Relaxed structures: LuGaAl2O6

In LuGaAl2O6, every O atom was replaced by S or Se. Each began in the structure of LuGaAl2O6, and the atoms and the lattice relaxed within its symmetry.

LuGaAl2O6 (R3m), relaxed in LDA (VASP):
{"group": "R3m", "cell": {"a": 3.177, "c": 35.289}, "sites": [["Al", "3a", 0, 0, 0.097], ["Al", "3a", 0, 0, 0.8431], ["Ga", "3a", 0, 0, 0.3501], ["Lu", "3a", 0, 0, 0.5942], ["O", "3a", 0, 0, 0.019], ["O", "3a", 0, 0, 0.2946], ["O", "3a", 0, 0, 0.407], ["O", "3a", 0, 0, 0.5114], ["O", "3a", 0, 0, 0.7902], ["O", "3a", 0, 0, 0.8965]]}

LuGaAl2S6 (R3m), relaxed in PBEsol (our DFT code):
{"group": "R3m", "cell": {"a": 3.66, "c": 54.21}, "sites": [["Al", "3a", 0, 0, 0.1684], ["Al", "3a", 0, 0, 0.902], ["Ga", "3a", 0, 0, 0.6639], ["Lu", "3a", 0, 0, 0.4019], ["S", "3a", 0, 0, 0.0942], ["S", "3a", 0, 0, 0.209], ["S", "3a", 0, 0, 0.4844], ["S", "3a", 0, 0, 0.5892], ["S", "3a", 0, 0, 0.7047], ["S", "3a", 0, 0, 0.9793]]}

LuGaAl2S6 (R3m), relaxed in LDA (VASP):
{"group": "R3m", "cell": {"a": 3.633, "c": 52.875}, "sites": [["Al", "3a", 0, 0, 0.1677], ["Al", "3a", 0, 0, 0.9027], ["Ga", "3a", 0, 0, 0.6631], ["Lu", "3a", 0, 0, 0.4024], ["S", "3a", 0, 0, 0.0953], ["S", "3a", 0, 0, 0.2093], ["S", "3a", 0, 0, 0.4834], ["S", "3a", 0, 0, 0.5903], ["S", "3a", 0, 0, 0.7047], ["S", "3a", 0, 0, 0.9782]]}

LuGaAl2Se6 (R3m), relaxed in PBEsol (our DFT code):
{"group": "R3m", "cell": {"a": 3.834, "c": 57.111}, "sites": [["Al", "3a", 0, 0, 0.0979], ["Al", "3a", 0, 0, 0.8317], ["Ga", "3a", 0, 0, 0.3359], ["Lu", "3a", 0, 0, 0.5982], ["Se", "3a", 0, 0, 0.0215], ["Se", "3a", 0, 0, 0.295], ["Se", "3a", 0, 0, 0.4098], ["Se", "3a", 0, 0, 0.5169], ["Se", "3a", 0, 0, 0.7906], ["Se", "3a", 0, 0, 0.9055]]}

LuGaAl2Se6 (R3m), relaxed in LDA (VASP):
{"group": "R3m", "cell": {"a": 3.807, "c": 55.911}, "sites": [["Al", "3a", 0, 0, 0.1677], ["Al", "3a", 0, 0, 0.9026], ["Ga", "3a", 0, 0, 0.6635], ["Lu", "3a", 0, 0, 0.4022], ["Se", "3a", 0, 0, 0.0954], ["Se", "3a", 0, 0, 0.2095], ["Se", "3a", 0, 0, 0.4822], ["Se", "3a", 0, 0, 0.5912], ["Se", "3a", 0, 0, 0.7051], ["Se", "3a", 0, 0, 0.9777]]}
